Relaxed structures: NaAcPb2S4

In NaAcPb2S4, one Na atom in 4 was replaced by Ca, Cd or Hg. All runs used one cell of 32 atoms, in which the atoms and the lattice relaxed.

NaAcPb2S4 (I4/mmm), relaxed in GAM (VASP):
{"group": "I4/mmm", "cell": {"a": 6.065, "c": 12.33}, "sites": [["Ac", "2b", 0, 0, 0.5], ["Na", "2a", 0, 0, 0], ["Pb", "4d", 0, 0.5, 0.25], ["S", "4c", 0, 0.5, 0], ["S", "4e", 0, 0, 0.2579]]}

NaAcPb2S4 (I4/mmm), relaxed in r2SCAN+rVV10 (our DFT code):
{"group": "I4/mmm", "cell": {"a": 5.952, "c": 11.928}, "sites": [["Ac", "2b", 0, 0, 0.5], ["Na", "2a", 0, 0, 0], ["Pb", "4d", 0, 0.5, 0.25], ["S", "4c", 0, 0.5, 0], ["S", "4e", 0, 0, 0.2502]]}

Ca substituting for Na in NaAcPb2S4 (I4/mmm), 1 in 4, relaxed in r2SCAN (our DFT code):
{"group": "I4/mmm", "cell": {"a": 8.486, "c": 23.959}, "sites": [["Ac", "4c", 0, 0.5, 0], ["Ac", "4e", 0, 0, 0.2489], ["Ca", "2a", 0, 0, 0], ["Na", "2b", 0, 0, 0.5], ["Na", "4d", 0, 0.5, 0.25], ["Pb", "16m", 0.2484, 0.2484, 0.3734], ["S", "4e", 0, 0, 0.123], ["S", "4e", 0, 0, 0.3739], ["S", "8f", 0.25, 0.25, 0.25], ["S", "8g", 0, 0.5, 0.1242], ["S", "8h", 0.2414, 0.2414, 0]]}

Ca substituting for Na in NaAcPb2S4 (I4/mmm), 1 in 4, relaxed in PBEsol (our DFT code):
{"group": "I4/mmm", "cell": {"a": 8.386, "c": 23.668}, "sites": [["Ac", "4c", 0, 0.5, 0], ["Ac", "4e", 0, 0, 0.2489], ["Ca", "2a", 0, 0, 0], ["Na", "2b", 0, 0, 0.5], ["Na", "4d", 0, 0.5, 0.25], ["Pb", "16m", 0.2485, 0.2485, 0.3736], ["S", "4e", 0, 0, 0.1229], ["S", "4e", 0, 0, 0.374], ["S", "8f", 0.25, 0.25, 0.25], ["S", "8g", 0, 0.5, 0.1243], ["S", "8h", 0.2411, 0.2411, 0]]}

Ca substituting for Na in NaAcPb2S4 (I4/mmm), 1 in 4, relaxed in GAM (VASP):
{"group": "I4/mmm", "cell": {"a": 8.617, "c": 24.534}, "sites": [["Ac", "4c", 0, 0.5, 0], ["Ac", "4e", 0, 0, 0.2488], ["Ca", "2a", 0, 0, 0], ["Na", "2b", 0, 0, 0.5], ["Na", "4d", 0, 0.5, 0.25], ["Pb", "16m", 0.2486, 0.2486, 0.3732], ["S", "4e", 0, 0, 0.1247], ["S", "4e", 0, 0, 0.3708], ["S", "8f", 0.25, 0.25, 0.25], ["S", "8g", 0, 0.5, 0.1212], ["S", "8h", 0.2399, 0.2399, 0]]}

Ca substituting for Na in NaAcPb2S4 (I4/mmm), 1 in 4, relaxed in r2SCAN+rVV10 (our DFT code):
{"group": "I4/mmm", "cell": {"a": 8.443, "c": 23.822}, "sites": [["Ac", "4c", 0, 0.5, 0], ["Ac", "4e", 0, 0, 0.249], ["Ca", "2a", 0, 0, 0], ["Na", "2b", 0, 0, 0.5], ["Na", "4d", 0, 0.5, 0.25], ["Pb", "16m", 0.2484, 0.2484, 0.3735], ["S", "4e", 0, 0, 0.1226], ["S", "4e", 0, 0, 0.3745], ["S", "8f", 0.25, 0.25, 0.25], ["S", "8g", 0, 0.5, 0.1247], ["S", "8h", 0.2419, 0.2419, 0]]}

Ca substituting for Na in NaAcPb2S4 (I4/mmm), 1 in 4, relaxed in HSE06 (our DFT code):
{"group": "I4/mmm", "cell": {"a": 8.465, "c": 23.983}, "sites": [["Ac", "4c", 0, 0.5, 0], ["Ac", "4e", 0, 0, 0.2489], ["Ca", "2a", 0, 0, 0], ["Na", "2b", 0, 0, 0.5], ["Na", "4d", 0, 0.5, 0.25], ["Pb", "16m", 0.2487, 0.2487, 0.3733], ["S", "4e", 0, 0, 0.1234], ["S", "4e", 0, 0, 0.373], ["S", "8f", 0.25, 0.25, 0.25], ["S", "8g", 0, 0.5, 0.1234], ["S", "8h", 0.2419, 0.2419, 0]]}

Cd substituting for Na in NaAcPb2S4 (I4/mmm), 1 in 4, relaxed in r2SCAN (our DFT code):
{"group": "I4/mmm", "cell": {"a": 8.468, "c": 23.904}, "sites": [["Ac", "4c", 0, 0.5, 0], ["Ac", "4e", 0, 0, 0.2495], ["Cd", "2a", 0, 0, 0], ["Na", "2b", 0, 0, 0.5], ["Na", "4d", 0, 0.5, 0.25], ["Pb", "16m", 0.2496, 0.2496, 0.3738], ["S", "4e", 0, 0, 0.1229], ["S", "4e", 0, 0, 0.3749], ["S", "8f", 0.25, 0.25, 0.25], ["S", "8g", 0, 0.5, 0.1243], ["S", "8h", 0.2375, 0.2375, 0]]}

Cd substituting for Na in NaAcPb2S4 (I4/mmm), 1 in 4, relaxed in PBEsol (our DFT code):
{"group": "I4/mmm", "cell": {"a": 8.372, "c": 23.603}, "sites": [["Ac", "4c", 0, 0.5, 0], ["Ac", "4e", 0, 0, 0.2491], ["Cd", "2a", 0, 0, 0], ["Na", "2b", 0, 0, 0.5], ["Na", "4d", 0, 0.5, 0.25], ["Pb", "16m", 0.2495, 0.2495, 0.3739], ["S", "4e", 0, 0, 0.1222], ["S", "4e", 0, 0, 0.3747], ["S", "8f", 0.25, 0.25, 0.25], ["S", "8g", 0, 0.5, 0.1244], ["S", "8h", 0.2374, 0.2374, 0]]}

Cd substituting for Na in NaAcPb2S4 (I4/mmm), 1 in 4, relaxed in GAM (VASP):
{"group": "I4/mmm", "cell": {"a": 8.595, "c": 24.696}, "sites": [["Ac", "4c", 0, 0.5, 0], ["Ac", "4e", 0, 0, 0.2501], ["Cd", "2a", 0, 0, 0], ["Na", "2b", 0, 0, 0.5], ["Na", "4d", 0, 0.5, 0.25], ["Pb", "16m", 0.2496, 0.2496, 0.3738], ["S", "4e", 0, 0, 0.1298], ["S", "4e", 0, 0, 0.371], ["S", "8f", 0.25, 0.25, 0.25], ["S", "8g", 0, 0.5, 0.1209], ["S", "8h", 0.2474, 0.2474, 0]]}

Cd substituting for Na in NaAcPb2S4 (I4/mmm), 1 in 4, relaxed in r2SCAN+rVV10 (our DFT code):
{"group": "I4/mmm", "cell": {"a": 8.428, "c": 23.749}, "sites": [["Ac", "4c", 0, 0.5, 0], ["Ac", "4e", 0, 0, 0.2493], ["Cd", "2a", 0, 0, 0], ["Na", "2b", 0, 0, 0.5], ["Na", "4d", 0, 0.5, 0.25], ["Pb", "16m", 0.2495, 0.2495, 0.3739], ["S", "4e", 0, 0, 0.122], ["S", "4e", 0, 0, 0.3754], ["S", "8f", 0.25, 0.25, 0.25], ["S", "8g", 0, 0.5, 0.1249], ["S", "8h", 0.2381, 0.2381, 0]]}

Cd substituting for Na in NaAcPb2S4 (I4/mmm), 1 in 4, relaxed in HSE06 (our DFT code):
{"group": "I4/mmm", "cell": {"a": 8.452, "c": 23.929}, "sites": [["Ac", "4c", 0, 0.5, 0], ["Ac", "4e", 0, 0, 0.2499], ["Cd", "2a", 0, 0, 0], ["Na", "2b", 0, 0, 0.5], ["Na", "4d", 0, 0.5, 0.25], ["Pb", "16m", 0.2499, 0.2499, 0.3738], ["S", "4e", 0, 0, 0.1249], ["S", "4e", 0, 0, 0.3744], ["S", "8f", 0.25, 0.25, 0.25], ["S", "8g", 0, 0.5, 0.1236], ["S", "8h", 0.2371, 0.2371, 0]]}

Hg substituting for Na in NaAcPb2S4 (I4/mmm), 1 in 4, relaxed in r2SCAN (our DFT code):
{"group": "I4/mmm", "cell": {"a": 8.458, "c": 24.156}, "sites": [["Ac", "4c", 0, 0.5, 0], ["Ac", "4e", 0, 0, 0.2517], ["Hg", "2a", 0, 0, 0], ["Na", "2b", 0, 0, 0.5], ["Na", "4d", 0, 0.5, 0.25], ["Pb", "16m", 0.2496, 0.2496, 0.1253], ["S", "4e", 0, 0, 0.1297], ["S", "4e", 0, 0, 0.3748], ["S", "8f", 0.25, 0.25, 0.25], ["S", "8g", 0, 0.5, 0.1238], ["S", "8h", 0.2441, 0.2441, 0.5]]}

Hg substituting for Na in NaAcPb2S4 (I4/mmm), 1 in 4, relaxed in PBEsol (our DFT code):
{"group": "I4/mmm", "cell": {"a": 8.362, "c": 23.83}, "sites": [["Ac", "4c", 0, 0.5, 0], ["Ac", "4e", 0, 0, 0.2516], ["Hg", "2a", 0, 0, 0], ["Na", "2b", 0, 0, 0.5], ["Na", "4d", 0, 0.5, 0.25], ["Pb", "16m", 0.2495, 0.2495, 0.1253], ["S", "4e", 0, 0, 0.129], ["S", "4e", 0, 0, 0.3751], ["S", "8f", 0.25, 0.25, 0.25], ["S", "8g", 0, 0.5, 0.124], ["S", "8h", 0.2466, 0.2466, 0.5]]}

Hg substituting for Na in NaAcPb2S4 (I4/mmm), 1 in 4, relaxed in GAM (VASP):
{"group": "I4/mmm", "cell": {"a": 8.586, "c": 24.893}, "sites": [["Ac", "4c", 0, 0.5, 0], ["Ac", "4e", 0, 0, 0.251], ["Hg", "2a", 0, 0, 0], ["Na", "2b", 0, 0, 0.5], ["Na", "4d", 0, 0.5, 0.25], ["Pb", "16m", 0.25, 0.25, 0.3743], ["S", "4e", 0, 0, 0.1331], ["S", "4e", 0, 0, 0.3705], ["S", "8f", 0.25, 0.25, 0.25], ["S", "8g", 0, 0.5, 0.1204], ["S", "8h", 0.2417, 0.2417, 0.5]]}

Hg substituting for Na in NaAcPb2S4 (I4/mmm), 1 in 4, relaxed in r2SCAN+rVV10 (our DFT code):
{"group": "I4/mmm", "cell": {"a": 8.42, "c": 23.978}, "sites": [["Ac", "4c", 0, 0.5, 0], ["Ac", "4e", 0, 0, 0.2518], ["Hg", "2a", 0, 0, 0], ["Na", "2b", 0, 0, 0.5], ["Na", "4d", 0, 0.5, 0.25], ["Pb", "16m", 0.2496, 0.2496, 0.1253], ["S", "4e", 0, 0, 0.1291], ["S", "4e", 0, 0, 0.3756], ["S", "8f", 0.25, 0.25, 0.25], ["S", "8g", 0, 0.5, 0.1245], ["S", "8h", 0.2441, 0.2441, 0.5]]}
